Orthorhombic TbNiGa from first principles

The starting structure is Materials Project mp-1103670.

Method
VASP relaxed the atoms and the lattice in PBE, with PBE PAW potentials (Ni_pv, Ga_d, Tb_3), a 520 eV cutoff, Gaussian smearing of 0.1 eV and 4×6×4 k-points along the computed cell's own vectors. The spins are collinear and spin–orbit coupling is left out, so no moment has an orbital part. An atom's moment is the part within a sphere round it, so the atoms' moments needn't add up to the cell's.

Computing times, on virtual CPUs of a shared Intel Xeon server
Method | k-points | Work | Runs | Total CPU time
PBE (VASP) | 4×6×4 | 1 cell of 12 atoms, relaxed | 5 | 5.8 h
A total includes any relaxation, mostly from another method's geometry, and further runs for band edges, spin states, other properties or references, whose cells and meshes can differ.

The 4f electrons of Tb are frozen in the core, as in Tb³⁺, so no computed moment includes theirs. By Hund's rules the free ion has 9 μB, from spin and orbit together, and a crystal's field can lower that. The PBE formation energy is against the pure elements, each relaxed by the same method, and has no fitted corrections. In a test on known compounds, such values lay typically 0.05 eV per atom from measured enthalpies, and over 0.18 in one case of ten. It doesn't show whether the crystal is stable against other compounds.

Structure
The crystal is orthorhombic, Pnma (No. 62), with a = 6.873 Å, b = 4.295 Å, c = 7.353 Å. These and the sites are of the conventional cell, and the computed one has 12 atoms.

Element | Site | Position | Spin moment in PBE, without the 4f electrons of Tb (μB)
Ni | 4c | 0.2116, 3/4, 0.4029 | 0.00
Ga | 4c | 0.1712, 1/4, 0.5765 | 0.00
Tb | 4c | 0.0212, 1/4, 0.1934 | 0.00

Results
Property | Method and value
Net spin moment of the 12-atom cell, without the 4f electrons of Tb | PBE gives 0.00 μB
Formation energy | PBE gives −0.633 eV/atom
Volume | PBE gives 18.09 Å³ per atom

In PBE the state given has no atom with a moment of 0.1 μB or more, and no gap or one of under 0.1 eV. Its spins started with sizes of 1.5 μB on Ni. The crystal was first relaxed from a start with parallel spins, and two other patterns of signs were then tried at that geometry. Both ended with much the same moments as the first. An order that wasn't tried may lie lower. The relaxation kept the symmetry of the atoms and their starting spins. Any distortions of under 0.02 Å were then averaged out.